Relaxed structures: SnGeSi4

Films of SnGeSi4 with (010) faces were cut to different thicknesses. Hydrogen caps every broken bond. Indices refer to the conventional cell of the ordered crystal (Cm). The in-plane lattice was held at the bulk's, and all atoms relaxed.

The (010) surface of SnGeSi4 (Cm), 4.0 Å film, hydrogen-capped, relaxed in PBEsol (GPAW):
24
Lattice="11.9646 -0.0026 0 -0.0125 5.6621 0 0 0 17.7322" pbc="T T F"
H 7.935 3.342 6.227
H 5.725 0.934 6.636
H 10.249 0.933 6.556
H 1.981 0.746 6.802
H 0.016 3.325 6.772
H 3.98 3.363 6.78
Sn 7.939 4.258 7.688
Ge 10.121 0.038 7.829
Si 5.833 0.047 7.852
Si 0.022 4.231 7.979
Si 3.971 4.276 7.982
Si 1.982 5.51 8.016
Si 7.97 2.678 9.716
Si 6.011 1.399 9.754
Si 9.959 1.444 9.75
Ge 4.133 2.871 9.904
Si 11.809 2.877 9.881
Sn 1.963 1.428 10.044
H 7.957 3.576 10.93
H 6.004 0.493 10.961
H 9.968 0.531 10.952
H 11.701 3.764 11.096
H 4.261 3.766 11.176
H 1.959 0.512 11.505

The (010) surface of SnGeSi4 (Cm), 6.0 Å film, hydrogen-capped, relaxed in PBEsol (GPAW):
30
Lattice="11.9646 -0.0026 0 -0.0125 5.6621 0 0 0 19.7276" pbc="T T F"
H 7.936 3.335 6.359
H 1.965 0.646 6.562
H 5.841 0.988 6.735
H 10.149 0.975 6.658
H 11.826 3.314 6.738
H 4.132 3.374 6.705
Sn 7.938 4.249 7.825
Si 1.98 5.474 7.82
Si 5.85 0.074 7.937
Ge 10.106 0.059 7.925
Si -0.002 4.231 7.932
Si 3.997 4.285 7.902
Sn 1.969 1.377 9.864
Si 5.973 1.408 9.864
Si 9.99 1.46 9.864
Si 7.967 2.665 9.864
Ge 4.092 2.915 9.864
Si 11.854 2.903 9.864
Si 5.85 0.074 11.791
Ge 10.106 0.059 11.803
Si -0.002 4.231 11.795
Si 3.997 4.285 11.825
Sn 7.938 4.249 11.903
Si 1.98 5.474 11.908
H 5.841 0.988 12.993
H 11.826 3.314 12.99
H 4.132 3.374 13.022
H 10.149 0.975 13.07
H 1.965 0.646 13.166
H 7.936 3.335 13.368

The (010) surface of SnGeSi4 (Cm), 8.0 Å film, hydrogen-capped, relaxed in PBEsol (GPAW):
36
Lattice="11.9646 -0.0026 0 -0.0125 5.6621 0 0 0 21.7231" pbc="T T F"
H 7.929 3.402 6.28
H 1.964 0.617 6.553
H 10.197 0.974 6.653
H 4.125 3.357 6.738
H 5.797 1.001 6.753
H 11.839 3.282 6.783
Sn 7.936 4.268 7.774
Si 1.979 5.469 7.827
Si 5.837 0.075 7.945
Ge 10.121 0.056 7.918
Si 3.994 4.277 7.928
Si 0.003 4.221 7.962
Si 7.968 2.661 9.794
Sn 1.967 1.38 9.868
Si 5.977 1.407 9.875
Si 9.989 1.46 9.855
Ge 4.095 2.917 9.9
Si 11.849 2.909 9.906
Si 5.873 0.079 11.817
Ge 10.083 0.084 11.823
Si 11.953 4.237 11.848
Sn 7.943 4.209 11.856
Si 4 4.293 11.868
Si 1.98 5.494 11.929
Si 5.992 1.388 13.761
Si 9.982 1.445 13.795
Ge 4.132 2.889 13.805
Si 11.813 2.905 13.778
Sn 1.96 1.438 13.949
Si 7.968 2.636 13.896
H 5.863 0.453 14.941
H 10.114 0.524 14.985
H 11.773 3.831 14.971
H 4.208 3.806 15.07
H 7.94 3.447 15.17
H 1.953 0.572 15.443
